Relaxed structures: BiSb3Te6

Sheets with different numbers of (100) layers were taken from layered BiSb3Te6, stacked as in the bulk. Indices refer to the conventional cell of the ordered crystal (Cm). On the hexagonal axes of the simpler crystal in which Sb and Bi aren't told apart, (100) is of the type {0001}. Each sheet stands free in vacuum, and its atoms and in-plane lattice relaxed.

A sheet of BiSb3Te6 (Cm), 3 layers, relaxed in PBE+D3(BJ) (VASP):
30
Lattice="7.4296 0 0 0 4.2825 0 0 0 40.3751" pbc="T T F"
Te 4.877 0 6.396
Te 1.305 2.141 6.433
Sb 2.482 0 8.145
Bi 6.178 2.141 8.15
Te 0.021 0 10.181
Te 3.69 2.141 10.165
Sb 4.946 0 12.093
Sb 1.223 2.141 12.146
Te 2.485 0 13.826
Te 6.176 2.141 13.837
Te 0.059 0 16.487
Te 3.669 2.141 16.463
Bi 4.957 0 18.242
Sb 1.256 2.141 18.21
Te 2.454 0 20.231
Te 6.229 2.141 20.255
Sb 0.006 0 22.229
Sb 3.725 2.141 22.166
Te 4.948 0 23.907
Te 1.262 2.141 23.902
Te 2.446 0 26.539
Te 6.26 2.141 26.558
Sb 0.036 0 28.283
Bi 3.736 2.141 28.326
Te 5.002 0 30.331
Te 1.219 2.141 30.295
Sb 2.499 0 32.233
Sb 6.213 2.141 32.319
Te 0.037 0 33.98
Te 3.714 2.141 33.952
